Relaxed structures: NbSi3C2Ge2

In NbSi3C2Ge2 at 10 GPa, every Nb atom was replaced by Zr, Hf or Pb. Each began in the structure of NbSi3C2Ge2, and the atoms and the lattice relaxed at 10 GPa within its symmetry.

ZrSi3C2Ge2 (Amm2), at 10 GPa, relaxed in PBEsol (VASP):
{"group": "Amm2", "cell": {"a": 3.109, "b": 5.943, "c": 12.913}, "sites": [["C", "2b", 0.5, 0, 0.0144], ["C", "2b", 0.5, 0, 0.5075], ["Ge", "4d", 0, 0.2142, 0.7373], ["Si", "2a", 0, 0, 0.9296], ["Si", "4e", 0.5, 0.2426, 0.5893], ["Zr", "2a", 0, 0, 0.3952]]}

HfSi3C2Ge2 (Amm2), at 10 GPa, relaxed in PBEsol (VASP):
{"group": "Amm2", "cell": {"a": 3.711, "b": 5.994, "c": 10.779}, "sites": [["C", "2b", 0.5, 0, 0.5012], ["C", "2b", 0.5, 0, 0.9996], ["Ge", "4d", 0, 0.2201, 0.7299], ["Hf", "2a", 0, 0, 0.4147], ["Si", "2a", 0, 0, 0.93], ["Si", "4e", 0.5, 0.2457, 0.5973]]}

PbSi3C2Ge2 (Amm2), at 10 GPa, relaxed in PBEsol (VASP):
{"group": "Amm2", "cell": {"a": 3.727, "b": 6.288, "c": 10.618}, "sites": [["C", "2b", 0.5, 0, 0.0032], ["C", "2b", 0.5, 0, 0.5099], ["Ge", "4d", 0, 0.1981, 0.7276], ["Pb", "2a", 0, 0, 0.3956], ["Si", "2a", 0, 0, 0.9345], ["Si", "4e", 0.5, 0.2494, 0.1008]]}
